Relaxed structures: Pb2SSe

A uniaxial stress strained Pb2SSe along [010]. Positive strain is tensile. The atoms and the rest of the lattice relaxed, so that the only stress is the imposed one.

Pb2SSe (Pmm2), -0.5% uniaxial strain along [010], relaxed in PBE (VASP):
{"group": "Pmm2", "cell": {"a": 4.325, "b": 6.083, "c": 4.358}, "sites": [["Pb", "1a", 0, 0, 0.2512], ["Pb", "1d", 0.5, 0.5, 0.7783], ["S", "1b", 0, 0.5, 0.2297], ["Se", "1c", 0.5, 0, 0.7408]]}

Pb2SSe (Pmm2), +0.5% uniaxial strain along [010], relaxed in PBE (VASP):
{"group": "Pmm2", "cell": {"a": 4.32, "b": 6.145, "c": 4.354}, "sites": [["Pb", "1a", 0, 0, 0.2509], ["Pb", "1d", 0.5, 0.5, 0.7781], ["S", "1b", 0, 0.5, 0.2293], ["Se", "1c", 0.5, 0, 0.7418]]}

Pb2SSe (Pmm2), +1% uniaxial strain along [010], relaxed in PBE (VASP):
{"group": "Pmm2", "cell": {"a": 4.317, "b": 6.175, "c": 4.352}, "sites": [["Pb", "1a", 0, 0, 0.2507], ["Pb", "1d", 0.5, 0.5, 0.7782], ["S", "1b", 0, 0.5, 0.2289], ["Se", "1c", 0.5, 0, 0.7422]]}

Pb2SSe (Pmm2), +1% uniaxial strain along [010], other dimensions held, relaxed in PBE (VASP) (doubtful):
{"group": "Pmm2", "cell": {"a": 4.323, "b": 6.175, "c": 4.357}, "sites": [["Pb", "1a", 0, 0, 0.2509], ["Pb", "1d", 0.5, 0.5, 0.7802], ["S", "1b", 0, 0.5, 0.2276], ["Se", "1c", 0.5, 0, 0.7414]]}
